Relaxed structures: SiC

A uniaxial stress strained SiC along [11-20]. Positive strain is tensile. The atoms and the rest of the lattice relaxed, so that the only stress is the imposed one.

SiC (P-6m2), relaxed in r2SCAN+rVV10 (VASP):
{"group": "P-6m2", "cell": {"a": 3.079, "c": 6.827}, "sites": [["C", "1a", 0, 0, 0], ["C", "1f", "2/3", "1/3", 0.5], ["Si", "1b", 0, 0, 0.5], ["Si", "1c", "1/3", "2/3", 0]]}

SiC (P-6m2), relaxed in LDA (Quantum ESPRESSO):
{"group": "P-6m2", "cell": {"a": 3.071, "c": 6.435}, "sites": [["C", "1a", 0, 0, 0], ["C", "1f", "2/3", "1/3", 0.5], ["Si", "1b", 0, 0, 0.5], ["Si", "1c", "1/3", "2/3", 0]]}

SiC (P-6m2), relaxed in vdW-DF3-opt1 (Quantum ESPRESSO):
{"group": "P-6m2", "cell": {"a": 3.096, "c": 6.575}, "sites": [["C", "1a", 0, 0, 0], ["C", "1f", "2/3", "1/3", 0.5], ["Si", "1b", 0, 0, 0.5], ["Si", "1c", "1/3", "2/3", 0]]}

SiC (P-6m2), -1% uniaxial strain along [11-20], relaxed in r2SCAN+rVV10 (VASP):
{"group": "Amm2", "cell": {"a": 6.83, "b": 3.048, "c": 5.35}, "sites": [["C", "2a", 0, 0, 0.0026], ["C", "2b", 0.5, 0, 0.3293], ["Si", "2a", 0, 0, 0.6708], ["Si", "2b", 0.5, 0, 0.9974]]}

SiC (P-6m2), -1% uniaxial strain along [11-20], relaxed in rev-vdW-DF2 (VASP):
{"group": "Amm2", "cell": {"a": 6.648, "b": 3.066, "c": 5.382}, "sites": [["C", "2a", 0, 0, 0.0026], ["C", "2b", 0.5, 0, 0.3292], ["Si", "2a", 0, 0, 0.6708], ["Si", "2b", 0.5, 0, 0.9973]]}

SiC (P-6m2), -1% uniaxial strain along [11-20], relaxed in LDA (Quantum ESPRESSO):
{"group": "Amm2", "cell": {"a": 6.44, "b": 3.04, "c": 5.338}, "sites": [["C", "2a", 0, 0, 0.0029], ["C", "2b", 0.5, 0, 0.3289], ["Si", "2a", 0, 0, 0.6712], ["Si", "2b", 0.5, 0, 0.9971]]}

SiC (P-6m2), -1% uniaxial strain along [11-20], relaxed in vdW-DF3-opt1 (Quantum ESPRESSO):
{"group": "Amm2", "cell": {"a": 6.578, "b": 3.065, "c": 5.381}, "sites": [["C", "2a", 0, 0, 0.0028], ["C", "2b", 0.5, 0, 0.329], ["Si", "2a", 0, 0, 0.671], ["Si", "2b", 0.5, 0, 0.9971]]}

SiC (P-6m2), -0.5% uniaxial strain along [11-20], relaxed in r2SCAN+rVV10 (VASP):
{"group": "Amm2", "cell": {"a": 6.829, "b": 3.063, "c": 5.341}, "sites": [["C", "2a", 0, 0, 0.0013], ["C", "2b", 0.5, 0, 0.3313], ["Si", "2a", 0, 0, 0.6688], ["Si", "2b", 0.5, 0, 0.9986]]}

SiC (P-6m2), -0.5% uniaxial strain along [11-20], relaxed in rev-vdW-DF2 (VASP):
{"group": "Amm2", "cell": {"a": 6.647, "b": 3.082, "c": 5.373}, "sites": [["C", "2a", 0, 0, 0.0014], ["C", "2b", 0.5, 0, 0.3312], ["Si", "2a", 0, 0, 0.6688], ["Si", "2b", 0.5, 0, 0.9986]]}

SiC (P-6m2), -0.5% uniaxial strain along [11-20], relaxed in LDA (Quantum ESPRESSO):
{"group": "Amm2", "cell": {"a": 6.438, "b": 3.055, "c": 5.328}, "sites": [["C", "2a", 0, 0, 0.0015], ["C", "2b", 0.5, 0, 0.331], ["Si", "2a", 0, 0, 0.669], ["Si", "2b", 0.5, 0, 0.9985]]}

SiC (P-6m2), -0.5% uniaxial strain along [11-20], relaxed in vdW-DF3-opt1 (Quantum ESPRESSO):
{"group": "Amm2", "cell": {"a": 6.577, "b": 3.081, "c": 5.372}, "sites": [["C", "2a", 0, 0, 0.0015], ["C", "2b", 0.5, 0, 0.3311], ["Si", "2a", 0, 0, 0.6689], ["Si", "2b", 0.5, 0, 0.9985]]}

SiC (P-6m2), +0.5% uniaxial strain along [11-20], relaxed in r2SCAN+rVV10 (VASP):
{"group": "Amm2", "cell": {"a": 6.825, "b": 3.094, "c": 5.324}, "sites": [["C", "2a", 0, 0, 0.0014], ["C", "2b", 0.5, 0, 0.6645], ["Si", "2a", 0, 0, 0.3355], ["Si", "2b", 0.5, 0, 0.9985]]}

SiC (P-6m2), +0.5% uniaxial strain along [11-20], relaxed in rev-vdW-DF2 (VASP):
{"group": "Amm2", "cell": {"a": 6.642, "b": 3.113, "c": 5.356}, "sites": [["C", "2a", 0, 0, 0.0014], ["C", "2b", 0.5, 0, 0.6645], ["Si", "2a", 0, 0, 0.3355], ["Si", "2b", 0.5, 0, 0.9986]]}

SiC (P-6m2), +0.5% uniaxial strain along [11-20], relaxed in LDA (Quantum ESPRESSO):
{"group": "Amm2", "cell": {"a": 6.431, "b": 3.086, "c": 5.309}, "sites": [["C", "2a", 0, 0, 0.0016], ["C", "2b", 0.5, 0, 0.6643], ["Si", "2a", 0, 0, 0.3358], ["Si", "2b", 0.5, 0, 0.9983]]}

SiC (P-6m2), +0.5% uniaxial strain along [11-20], relaxed in vdW-DF3-opt1 (Quantum ESPRESSO):
{"group": "Amm2", "cell": {"a": 6.571, "b": 3.112, "c": 5.353}, "sites": [["C", "2a", 0, 0, 0.0016], ["C", "2b", 0.5, 0, 0.6644], ["Si", "2a", 0, 0, 0.3357], ["Si", "2b", 0.5, 0, 0.9984]]}

SiC (P-6m2), +1% uniaxial strain along [11-20], relaxed in r2SCAN+rVV10 (VASP):
{"group": "Amm2", "cell": {"a": 6.822, "b": 3.11, "c": 5.316}, "sites": [["C", "2a", 0, 0, 0.003], ["C", "2b", 0.5, 0, 0.6623], ["Si", "2a", 0, 0, 0.3377], ["Si", "2b", 0.5, 0, 0.997]]}

SiC (P-6m2), +1% uniaxial strain along [11-20], relaxed in rev-vdW-DF2 (VASP):
{"group": "Amm2", "cell": {"a": 6.638, "b": 3.128, "c": 5.347}, "sites": [["C", "2a", 0, 0, 0.0029], ["C", "2b", 0.5, 0, 0.6623], ["Si", "2a", 0, 0, 0.3378], ["Si", "2b", 0.5, 0, 0.997]]}

SiC (P-6m2), +1% uniaxial strain along [11-20], relaxed in LDA (Quantum ESPRESSO):
{"group": "Amm2", "cell": {"a": 6.426, "b": 3.101, "c": 5.3}, "sites": [["C", "2a", 0, 0, 0.0034], ["C", "2b", 0.5, 0, 0.6617], ["Si", "2a", 0, 0, 0.3384], ["Si", "2b", 0.5, 0, 0.9965]]}

SiC (P-6m2), +1% uniaxial strain along [11-20], relaxed in vdW-DF3-opt1 (Quantum ESPRESSO):
{"group": "Amm2", "cell": {"a": 6.567, "b": 3.127, "c": 5.344}, "sites": [["C", "2a", 0, 0, 0.0032], ["C", "2b", 0.5, 0, 0.6619], ["Si", "2a", 0, 0, 0.3381], ["Si", "2b", 0.5, 0, 0.9967]]}

SiC (P-6m2), +1% uniaxial strain along [11-20], other dimensions held, relaxed in r2SCAN+rVV10 (VASP):
{"group": "Amm2", "cell": {"a": 6.827, "b": 3.11, "c": 5.333}, "sites": [["C", "2a", 0, 0, 0.0022], ["C", "2b", 0.5, 0, 0.6634], ["Si", "2a", 0, 0, 0.3366], ["Si", "2b", 0.5, 0, 0.9978]]}

SiC (P-6m2), +1% uniaxial strain along [11-20], other dimensions held, relaxed in rev-vdW-DF2 (VASP):
{"group": "Amm2", "cell": {"a": 6.644, "b": 3.128, "c": 5.365}, "sites": [["C", "2a", 0, 0, 0.0021], ["C", "2b", 0.5, 0, 0.6635], ["Si", "2a", 0, 0, 0.3365], ["Si", "2b", 0.5, 0, 0.9979]]}

SiC (P-6m2), +1% uniaxial strain along [11-20], other dimensions held, relaxed in LDA (Quantum ESPRESSO):
{"group": "Amm2", "cell": {"a": 6.435, "b": 3.101, "c": 5.319}, "sites": [["C", "2a", 0, 0, 0.0024], ["C", "2b", 0.5, 0, 0.6631], ["Si", "2a", 0, 0, 0.337], ["Si", "2b", 0.5, 0, 0.9975]]}

SiC (P-6m2), +1% uniaxial strain along [11-20], other dimensions held, relaxed in vdW-DF3-opt1 (Quantum ESPRESSO):
{"group": "Amm2", "cell": {"a": 6.575, "b": 3.127, "c": 5.362}, "sites": [["C", "2a", 0, 0, 0.0024], ["C", "2b", 0.5, 0, 0.6632], ["Si", "2a", 0, 0, 0.3368], ["Si", "2b", 0.5, 0, 0.9976]]}
